Ge7C (C2/m)

The starting structure is that of Ge (P6_3/mmc), with 1/8 of the Ge replaced by C in one ordered arrangement.

PBEsol: plane-wave DFT (GPAW), gave the structure
PET-OMAD-S: machine-learned potential, relaxed for itself

Computing times, on virtual CPUs of a shared server
Method | k-points | One run
PBEsol (GPAW) | 5×5×5 | 2.1 min on 6 CPUs
r2SCAN (VASP) | 5×5×5 | not given
PET-OMAD-S | n/a | under 1 s on 1 CPU
One run is the wall time to compute the 16-atom cell from scratch, at fixed geometry with those k-points, plus any analysis of its bands, orbitals and charges, which differs between methods.

The density of states is a broadened average over interpolated bands, and can be 20% or more from the value at the Fermi level itself. The formation energy's elemental references include diamond-cubic C.

data_Ge7C
_symmetry_space_group_name_H-M 'C2/m'
_symmetry_Int_Tables_number 12
_cell_length_a 12.547
_cell_length_b 7.642
_cell_length_c 9.059
_cell_angle_alpha 90
_cell_angle_beta 133
_cell_angle_gamma 90
loop_
_atom_site_label
_atom_site_fract_x
_atom_site_fract_y
_atom_site_fract_z
C1 0.6312 0 0.3341
Ge1 0.1199 0.282 0.1869
Ge2 0.3097 0.2554 0.1732
Ge3 0.4652 0 0.3352
Ge4 0.1731 0 0.374
Ge5 0.0319 0 0.6565

Formation energy (eV/atom): PBEsol gives 0.276, PET-OMAD-S gives 0.244
Volume per atom (Å³): PBEsol gives 19.85, PET-OMAD-S gives 19.70
Bulk modulus (GPa): PET-OMAD-S gives 78
Density of states within 0.4 eV of E_F (states/eV per atom): PBEsol gives 0.12

It has no band gap in PBEsol.

At 0 K, PET-OMAD-S finds no imaginary vibration in a supercell of 64 atoms. In PBEsol it is unstable against its elements.